Relaxed structures: In5As2Sb3

In In5As2Sb3, every In atom was replaced by Al or Ga. Each began in the structure of In5As2Sb3, and the atoms and the lattice relaxed within its symmetry.

In5As2Sb3 (R-3m), relaxed in r2SCAN (VASP):
{"group": "R-3m", "cell": {"a": 4.137, "c": 52.887}, "sites": [["As", "6c", 0, 0, 0.3991], ["In", "3b", 0, 0, 0.5], ["In", "6c", 0, 0, 0.0952], ["In", "6c", 0, 0, 0.2977], ["Sb", "3a", 0, 0, 0], ["Sb", "6c", 0, 0, 0.2014]]}

Al5As2Sb3 (R-3m), relaxed in r2SCAN (VASP):
{"group": "R-3m", "cell": {"a": 3.845, "c": 49.955}, "sites": [["Al", "3b", 0, 0, 0.5], ["Al", "6c", 0, 0, 0.0944], ["Al", "6c", 0, 0, 0.2968], ["As", "6c", 0, 0, 0.3991], ["Sb", "3a", 0, 0, 0], ["Sb", "6c", 0, 0, 0.2016]]}

Al5As2Sb3 (R-3m), relaxed in PBEsol (VASP):
{"group": "R-3m", "cell": {"a": 3.813, "c": 50.147}, "sites": [["Al", "3b", 0, 0, 0.5], ["Al", "6c", 0, 0, 0.0944], ["Al", "6c", 0, 0, 0.2966], ["As", "6c", 0, 0, 0.3991], ["Sb", "3a", 0, 0, 0], ["Sb", "6c", 0, 0, 0.2017]]}

Ga5As2Sb3 (R-3m), relaxed in r2SCAN (VASP):
{"group": "R-3m", "cell": {"a": 3.884, "c": 49.935}, "sites": [["As", "6c", 0, 0, 0.3991], ["Ga", "3b", 0, 0, 0.5], ["Ga", "6c", 0, 0, 0.094], ["Ga", "6c", 0, 0, 0.297], ["Sb", "3a", 0, 0, 0], ["Sb", "6c", 0, 0, 0.2011]]}

Ga5As2Sb3 (R-3m), held on the lattice of In5As2Sb3, relaxed in r2SCAN (VASP):
{"group": "R-3m", "cell": {"a": 4.136, "c": 52.875}, "sites": [["As", "6c", 0, 0, 0.4056], ["Ga", "3b", 0, 0, 0.5], ["Ga", "6c", 0, 0, 0.0896], ["Ga", "6c", 0, 0, 0.3023], ["Sb", "3a", 0, 0, 0], ["Sb", "6c", 0, 0, 0.1964]]}

Ga5As2Sb3 (R-3m), held on the lattice of In5As2Sb3, relaxed in PBEsol (VASP):
{"group": "R-3m", "cell": {"a": 4.097, "c": 52.671}, "sites": [["As", "6c", 0, 0, 0.399], ["Ga", "3b", 0, 0, 0.5], ["Ga", "6c", 0, 0, 0.0902], ["Ga", "6c", 0, 0, 0.2983], ["Sb", "3a", 0, 0, 0], ["Sb", "6c", 0, 0, 0.1994]]}
